Relaxed structures: MgZr2Pt2

One point defect at a time was put into MgZr2Pt2: Zr vacancy; Pt-on-Zr antisite. The perfect cell has 30 atoms. Its lattice was held, and the atoms relaxed.

A neutral Zr vacancy in MgZr2Pt2 (P4/mbm), 30-atom cell, relaxed in r2SCAN:
{"group": "Amm2", "cell": {"a": 10.155, "b": 10.712, "c": 10.712}, "sites": [["Mg", "4e", 0.5, 0.249, 0.7471], ["Mg", "8f", 0.162, 0.2449, 0.7485], ["Pt", "2b", 0.5, 0, 0.1329], ["Pt", "2b", 0.5, 0, 0.8654], ["Pt", "4c", 0.1572, 0, 0.8676], ["Pt", "4c", 0.1617, 0, 0.1363], ["Pt", "4e", 0.5, 0.133, 0.4985], ["Pt", "8f", 0.1717, 0.1345, 0.5003], ["Zr", "2a", 0, 0, 0.3424], ["Zr", "4c", 0.3286, 0, 0.6696], ["Zr", "4c", 0.3336, 0, 0.334], ["Zr", "4d", 0, 0.1687, 0.0011], ["Zr", "8f", 0.3319, 0.1648, 0.997]]}

A neutral Zr vacancy in MgZr2Pt2 (P4/mbm), 30-atom cell, relaxed in PBEsol:
{"group": "Amm2", "cell": {"a": 10.04, "b": 10.659, "c": 10.659}, "sites": [["Mg", "4e", 0.5, 0.2494, 0.747], ["Mg", "8f", 0.1617, 0.2448, 0.7489], ["Pt", "2b", 0.5, 0, 0.1322], ["Pt", "2b", 0.5, 0, 0.866], ["Pt", "4c", 0.156, 0, 0.8677], ["Pt", "4c", 0.1664, 0, 0.1346], ["Pt", "4e", 0.5, 0.132, 0.4997], ["Pt", "8f", 0.1679, 0.1332, 0.5007], ["Zr", "2a", 0, 0, 0.3373], ["Zr", "4c", 0.3279, 0, 0.6698], ["Zr", "4c", 0.3333, 0, 0.3353], ["Zr", "4d", 0, 0.1673, 0.0031], ["Zr", "8f", 0.3318, 0.1662, 0.9961]]}

A neutral Pt-on-Zr antisite in MgZr2Pt2 (P4/mbm), 30-atom cell, relaxed in r2SCAN:
30
Lattice="7.5744 0 0 0 7.5744 0 0 0 10.1553" pbc="T T T"
Mg 3.77 3.783 0.007
Mg 0.006 7.543 0.064
Pt 4.843 0.964 0.168
Pt 2.778 6.488 0.34
Zr 2.581 1.27 1.71
Zr 6.372 2.786 1.672
Pt 0.627 5.417 1.705
Zr 5.215 6.208 1.703
Pt 1.088 2.886 3.246
Pt 4.881 0.999 3.278
Pt 2.778 6.568 3.288
Mg 0.038 7.527 3.334
Mg 3.787 3.803 3.393
Pt 6.423 4.697 3.72
Zr 1.254 5.007 5.04
Zr 2.402 1.282 5.058
Zr 6.471 2.383 5.085
Zr 5.021 6.456 5.101
Pt 4.732 1.092 6.72
Pt 2.767 6.554 6.662
Mg 3.797 3.79 6.774
Pt 6.579 4.796 6.805
Mg 0.002 7.493 6.793
Pt 1.02 2.766 6.9
Zr 2.455 1.118 8.525
Zr 6.354 2.373 8.481
Zr 1.32 5.147 8.532
Zr 4.917 6.434 8.462
Pt 6.448 4.729 9.804
Pt 1.065 2.814 10.149

A neutral Pt-on-Zr antisite in MgZr2Pt2 (P4/mbm), 30-atom cell, relaxed in PBEsol:
30
Lattice="7.5371 0 0 0 7.5371 0 0 0 10.0402" pbc="T T T"
Mg 3.736 3.765 0.015
Mg 0.005 7.52 0.061
Pt 4.811 0.946 0.186
Pt 2.778 6.458 0.357
Zr 6.308 2.775 1.649
Zr 2.569 1.266 1.694
Pt 0.659 5.345 1.668
Zr 5.195 6.164 1.687
Pt 1.068 2.887 3.163
Pt 4.839 0.992 3.267
Mg 3.769 3.786 3.35
Pt 2.77 6.535 3.265
Mg 0.044 7.487 3.298
Pt 6.418 4.678 3.674
Zr 2.381 1.313 5
Zr 6.464 2.38 5.025
Zr 1.268 4.95 4.984
Zr 4.995 6.401 5.044
Pt 4.704 1.078 6.6
Pt 2.743 6.545 6.558
Mg 3.782 3.776 6.703
Pt 6.55 4.763 6.732
Mg 0.001 7.458 6.717
Pt 1.016 2.767 6.87
Zr 2.469 1.107 8.436
Zr 6.284 2.359 8.383
Zr 1.33 5.133 8.445
Zr 4.875 6.402 8.363
Pt 6.424 4.711 9.679
Pt 1.035 2.808 10.028
